Relaxed structures: Si11C

In Si11C, one Si atom in 44 (site 4 of 6) was replaced by P or Ge. All runs used one cell of 48 atoms, in which the atoms and the lattice relaxed.

Si11C (P-4m2), relaxed in r2SCAN+SOC:
{"group": "P-4m2", "cell": {"a": 3.721, "c": 15.867}, "sites": [["C", "1b", 0.5, 0.5, 0], ["Si", "1d", 0, 0, 0.5], ["Si", "2e", 0, 0, 0.1492], ["Si", "2f", 0.5, 0.5, 0.3243], ["Si", "2g", 0, 0.5, 0.2365], ["Si", "2g", 0, 0.5, 0.5879], ["Si", "2g", 0, 0.5, 0.9384]]}

Si11C (P-4m2), relaxed in HSE06:
{"group": "P-4m2", "cell": {"a": 3.713, "c": 15.857}, "sites": [["C", "1b", 0.5, 0.5, 0], ["Si", "1d", 0, 0, 0.5], ["Si", "2e", 0, 0, 0.1489], ["Si", "2f", 0.5, 0.5, 0.3242], ["Si", "2g", 0, 0.5, 0.2363], ["Si", "2g", 0, 0.5, 0.5879], ["Si", "2g", 0, 0.5, 0.9388]]}

P substituting for Si (site 4 of 6) in Si11C (P-4m2), 1 in 44, relaxed in r2SCAN:
48
Lattice="0 7.4357 0 -7.4349 0 0 3.7174 3.7178 15.8148" pbc="T T T"
C -5.576 1.859 0
C -1.859 1.859 0.007
C -5.576 5.577 0.004
C -1.859 5.577 0.028
Si -5.576 3.715 0.953
Si -1.859 3.684 0.973
Si -5.576 7.438 0.953
Si -1.859 7.47 0.973
Si -3.731 3.715 2.352
Si 0.014 3.715 2.352
Si -3.731 7.438 2.352
Si 0.014 7.438 2.352
Si -3.716 1.859 3.737
Si -0.001 1.859 3.737
Si -3.706 5.577 3.721
Si -0.012 5.577 3.721
P -5.576 1.859 5.125
Si -5.576 5.577 5.081
Si -1.859 5.577 5.122
Si -1.859 1.859 5.15
Si -5.576 3.72 6.504
Si -1.859 3.726 6.518
Si -5.576 7.434 6.504
Si -1.859 7.428 6.518
Si -3.717 3.702 7.902
Si 0 3.702 7.902
Si -3.717 7.452 7.902
Si 0 7.452 7.902
Si -3.738 5.577 9.282
Si 0.021 5.577 9.282
Si -3.719 9.295 9.312
Si 0.002 9.295 9.312
Si -1.859 5.577 10.665
Si 1.859 5.577 10.699
Si -1.859 9.295 10.7
Si 1.859 9.295 10.702
Si -1.859 3.725 12.079
Si 1.859 3.718 12.09
Si -1.859 7.428 12.079
Si 1.859 7.435 12.09
Si -3.716 3.716 13.468
Si -0.002 3.716 13.468
Si -3.716 7.437 13.468
Si -0.002 7.437 13.468
Si -3.716 5.577 14.849
Si -0.001 5.577 14.849
Si -3.716 9.295 14.859
Si -0.001 9.295 14.859

P substituting for Si (site 4 of 6) in Si11C (P-4m2), 1 in 44, relaxed in PBEsol:
48
Lattice="0 7.4199 0 -7.4185 0 0 3.7093 3.71 15.7588" pbc="T T T"
C -5.564 1.855 -0.001
C -1.855 1.855 0.005
C -5.564 5.565 0.003
C -1.855 5.565 0.03
Si -5.564 3.707 0.923
Si -1.855 3.677 0.949
Si -5.564 7.423 0.923
Si -1.855 7.453 0.949
Si -3.725 3.707 2.327
Si 0.016 3.707 2.327
Si -3.725 7.423 2.327
Si 0.016 7.423 2.327
Si -3.709 1.855 3.711
Si 0 1.855 3.711
Si -3.696 5.565 3.693
Si -0.013 5.565 3.693
P -5.564 1.855 5.095
Si -1.855 1.855 5.125
Si -5.564 5.565 5.052
Si -1.855 5.565 5.095
Si -5.564 3.709 6.472
Si -1.855 3.719 6.492
Si -5.564 7.421 6.472
Si -1.855 7.411 6.492
Si -3.71 3.692 7.875
Si 0.001 3.692 7.875
Si -3.71 7.438 7.875
Si 0.001 7.438 7.875
Si -3.735 5.565 9.251
Si 0.025 5.565 9.251
Si -3.711 9.275 9.287
Si 0.002 9.275 9.287
Si -1.855 5.565 10.63
Si 1.855 5.565 10.674
Si -1.855 9.275 10.675
Si 1.855 9.275 10.676
Si -1.855 3.72 12.049
Si -1.855 7.41 12.049
Si 1.855 3.71 12.063
Si 1.855 7.42 12.063
Si -3.707 3.708 13.438
Si -0.003 3.708 13.438
Si -3.707 7.421 13.438
Si -0.003 7.421 13.438
Si -3.709 5.565 14.819
Si -0.001 5.565 14.819
Si -3.707 9.275 14.83
Si -0.002 9.275 14.83

P substituting for Si (site 4 of 6) in Si11C (P-4m2), 1 in 44, relaxed in HSE06:
48
Lattice="0 7.421 0 -7.4204 0 0 3.7102 3.7105 15.7955" pbc="T T T"
C -5.565 1.855 0
C -1.855 1.855 0.007
C -5.565 5.566 0.004
C -1.855 5.566 0.029
Si -5.565 3.708 0.942
Si -5.565 7.423 0.942
Si -1.855 3.678 0.962
Si -1.855 7.454 0.962
Si -3.725 3.708 2.342
Si 0.014 3.708 2.342
Si -3.725 7.423 2.342
Si 0.014 7.423 2.342
Si -3.71 1.855 3.728
Si 0 1.855 3.728
Si -3.698 5.566 3.711
Si -0.012 5.566 3.711
P -5.565 1.855 5.114
Si -1.855 1.855 5.141
Si -5.565 5.566 5.07
Si -1.855 5.566 5.112
Si -5.565 3.711 6.491
Si -1.855 3.719 6.509
Si -5.565 7.421 6.491
Si -1.855 7.413 6.509
Si -3.71 3.693 7.892
Si 0 3.693 7.892
Si -3.71 7.438 7.892
Si 0 7.438 7.892
Si -3.732 5.566 9.271
Si 0.022 5.566 9.271
Si -3.712 9.276 9.303
Si 0.002 9.276 9.303
Si -1.855 5.566 10.654
Si 1.855 5.566 10.69
Si -1.855 9.276 10.692
Si 1.855 9.276 10.694
Si -1.855 3.719 12.07
Si 1.855 3.711 12.081
Si -1.855 7.413 12.07
Si 1.855 7.421 12.081
Si -3.709 3.709 13.459
Si -0.002 3.709 13.459
Si -3.709 7.422 13.459
Si -0.002 7.422 13.459
Si -3.71 5.566 14.841
Si 0 5.566 14.841
Si -3.71 9.276 14.85
Si 0 9.276 14.85

Ge substituting for Si (site 4 of 6) in Si11C (P-4m2), 1 in 44, relaxed in r2SCAN:
48
Lattice="0 7.4474 0 -7.4468 0 0 3.7234 3.7237 15.8782" pbc="T T T"
C -5.585 1.862 -0.001
Si -5.585 3.724 0.977
Si -1.862 3.731 0.971
Si -5.585 7.447 0.977
Si -1.862 7.44 0.971
Si -3.72 3.728 2.363
Si -0.003 3.728 2.363
Si -3.72 7.443 2.363
Si -0.003 7.443 2.363
Si -3.701 1.862 3.734
Si -0.022 1.862 3.734
Si -3.724 5.586 3.756
Si 0 5.586 3.756
Si -1.862 1.862 5.148
Si -1.862 5.586 5.149
Ge -5.585 1.862 5.151
Si -5.585 5.586 5.151
Si -1.862 3.724 6.543
Si -1.862 7.447 6.543
Si -5.585 3.747 6.565
Si -5.585 7.424 6.565
Si -3.718 3.728 7.946
Si -0.005 3.728 7.946
Si -3.718 7.443 7.946
Si -0.005 7.443 7.946
Si -3.717 5.586 9.343
Si -0.006 5.586 9.343
Si -3.723 9.309 9.335
Si 0 9.309 9.335
Si -1.862 5.586 10.741
Si 1.862 5.586 10.729
Si -1.862 9.309 10.73
Si 1.862 9.309 10.729
Si -1.862 3.721 12.127
Si 1.862 3.724 12.123
Si -1.862 7.45 12.127
Si 1.862 7.447 12.123
Si -3.724 3.723 13.509
Si 0 3.723 13.509
Si -3.724 7.448 13.509
Si 0 7.448 13.509
Si -3.724 5.586 14.898
Si 0.001 5.586 14.898
Si -3.724 9.309 14.897
Si 0 9.309 14.897
C 1.862 5.586 15.874
C -1.862 9.309 15.876
C 1.862 9.309 15.871

Ge substituting for Si (site 4 of 6) in Si11C (P-4m2), 1 in 44, relaxed in PBEsol:
48
Lattice="0 7.4291 0 -7.428 0 0 3.714 3.7146 15.8303" pbc="T T T"
C -5.571 1.857 -0.001
Si -1.857 3.721 0.943
Si -1.857 7.423 0.943
Si -5.571 3.715 0.95
Si -5.571 7.429 0.95
Si -3.711 3.72 2.337
Si -0.003 3.72 2.337
Si -3.711 7.424 2.337
Si -0.003 7.424 2.337
Si -3.69 1.857 3.706
Si -0.024 1.857 3.706
Si -3.714 5.572 3.729
Si 0 5.572 3.729
Ge -5.571 1.857 5.126
Si -1.857 1.857 5.123
Si -5.571 5.572 5.125
Si -1.857 5.572 5.123
Si -5.571 3.74 6.542
Si -1.857 3.715 6.517
Si -5.571 7.404 6.542
Si -1.857 7.429 6.517
Si -3.708 3.719 7.923
Si -0.006 3.719 7.923
Si -3.708 7.425 7.923
Si -0.006 7.425 7.923
Si -3.707 5.572 9.322
Si -0.007 5.572 9.322
Si -3.714 9.286 9.312
Si 0 9.286 9.312
Si -1.857 5.572 10.721
Si 1.857 5.572 10.707
Si -1.857 9.286 10.707
Si 1.857 9.286 10.707
Si -1.857 3.711 12.106
Si 1.857 3.715 12.102
Si -1.857 7.432 12.106
Si 1.857 7.429 12.102
Si -3.715 3.714 13.486
Si 0.001 3.714 13.486
Si -3.715 7.429 13.486
Si 0.001 7.429 13.486
Si -3.715 5.572 14.876
Si 0.001 5.572 14.876
Si -3.714 9.286 14.875
Si 0 9.286 14.875
C 1.857 5.572 15.827
C -1.857 9.286 15.828
C 1.857 9.286 15.822

Ge substituting for Si (site 4 of 6) in Si11C (P-4m2), 1 in 44, relaxed in r2SCAN+SOC:
48
Lattice="0 7.4469 0 -7.4463 0 0 3.7231 3.7235 15.8791" pbc="T T T"
C -5.585 1.862 -0.001
Si -5.585 3.723 0.977
Si -1.862 3.73 0.971
Si -5.585 7.447 0.977
Si -1.862 7.44 0.971
Si -3.72 3.728 2.363
Si -0.003 3.728 2.363
Si -3.72 7.443 2.363
Si -0.003 7.443 2.363
Si -3.701 1.862 3.735
Si -0.022 1.862 3.735
Si -3.723 5.585 3.756
Si 0 5.585 3.756
Si -1.862 1.862 5.148
Si -1.862 5.585 5.149
Ge -5.585 1.862 5.151
Si -5.585 5.585 5.152
Si -1.862 3.724 6.543
Si -1.862 7.447 6.543
Si -5.585 3.747 6.565
Si -5.585 7.424 6.565
Si -3.718 3.727 7.946
Si -0.005 3.727 7.946
Si -3.718 7.443 7.946
Si -0.005 7.443 7.946
Si -3.717 5.585 9.344
Si -0.006 5.585 9.344
Si -3.723 9.309 9.336
Si 0 9.309 9.336
Si -1.862 5.585 10.741
Si 1.862 5.585 10.73
Si -1.862 9.309 10.73
Si 1.862 9.309 10.73
Si -1.862 3.721 12.127
Si 1.862 3.724 12.124
Si -1.862 7.449 12.127
Si 1.862 7.447 12.124
Si -3.724 3.723 13.509
Si 0 3.723 13.509
Si -3.724 7.447 13.509
Si 0 7.447 13.509
Si -3.724 5.585 14.899
Si 0.001 5.585 14.899
Si -3.724 9.309 14.897
Si 0 9.309 14.897
C 1.862 5.585 15.875
C -1.862 9.309 15.877
C 1.862 9.309 15.872

Ge substituting for Si (site 4 of 6) in Si11C (P-4m2), 1 in 44, relaxed in HSE06:
48
Lattice="0 7.4329 0 -7.4327 0 0 3.7163 3.7165 15.8701" pbc="T T T"
C -5.575 1.858 -0.001
Si -5.575 3.716 0.969
Si -1.858 3.724 0.962
Si -5.575 7.433 0.969
Si -1.858 7.426 0.962
Si -3.713 3.721 2.357
Si -0.003 3.721 2.357
Si -3.713 7.428 2.357
Si -0.003 7.428 2.357
Si -3.692 1.858 3.728
Si -0.024 1.858 3.728
Si -3.717 5.575 3.751
Si 0 5.575 3.751
Ge -5.575 1.858 5.146
Si -1.858 1.858 5.143
Si -5.575 5.575 5.147
Si -1.858 5.575 5.144
Si -1.858 3.717 6.538
Si -1.858 7.433 6.538
Si -5.575 3.741 6.563
Si -5.575 7.408 6.563
Si -3.711 3.721 7.942
Si -0.006 3.721 7.942
Si -3.711 7.429 7.942
Si -0.006 7.429 7.942
Si -3.709 5.575 9.341
Si -0.007 5.575 9.341
Si -3.716 9.291 9.332
Si 0 9.291 9.332
Si -1.858 5.575 10.739
Si 1.858 5.575 10.726
Si -1.858 9.291 10.726
Si 1.858 9.291 10.726
Si -1.858 3.714 12.124
Si 1.858 3.717 12.12
Si -1.858 7.436 12.124
Si 1.858 7.433 12.12
Si -3.717 3.716 13.506
Si 0.001 3.716 13.506
Si -3.717 7.433 13.506
Si 0.001 7.433 13.506
Si -3.717 5.575 14.897
Si 0.001 5.575 14.897
Si -3.717 9.291 14.896
Si 0 9.291 14.896
C 1.858 5.575 15.866
C -1.858 9.291 15.868
C 1.858 9.291 15.862
